Crystal record: Li4Pd2AgAl (R-3m)

This crystal was derived from Li4Au2AgAl (R-3m; itself made from Li2AuZn by substitution) by replacing Au by Pd.

Method
We optimised the atoms and lattice with plane-wave PBEsol in VASP, keeping the symmetry. For comparison we relaxed it with the machine-learned potential MACE-MPA-0.

Computing times, on virtual CPUs of a shared server
Method | k-points | One run
PBEsol (VASP) | 10×10×10 | 1.9 min on 1 CPU
MACE-MPA-0 | n/a | under 1 s on 1 CPU
One run is the wall time to compute the 8-atom cell from scratch, at fixed geometry with those k-points, plus any analysis of its bands, orbitals and charges, which differs between methods.

A machine-learned potential finds that this structure, once disturbed, distorts and gains at least 59 meV per atom. The density of states is a broadened average over interpolated bands, and can be 20% or more from the value at the Fermi level itself.

Structure
The crystal is trigonal (R-3m). Its primitive cell in POSCAR format:
Li4Pd2AgAl
1.0
-4.2366 0 0
2.1183 -3.669 0
2.1183 1.223 6.9546
Li Al Ag Pd
4 1 1 2
Direct
0.7576 0.3788 0.1363
0.2567 0.1283 0.385
0.7433 0.8717 0.615
0.2424 0.6212 0.8637
0 0 0
0 0.5 0.5
0.4843 0.7422 0.2265
0.5157 0.2578 0.7735

Properties
Method | Formation energy (eV/atom) | Volume per atom (Å³) | Density of states at E_F (states/eV per atom)
PBEsol | −0.327 | 13.51 | 0.32
MACE-MPA-0 | −0.363 | 14.20 | n/a

It has no band gap in PBEsol.

Stability
At 0 K, MACE-MPA-0 finds almost no stiffness against one strain.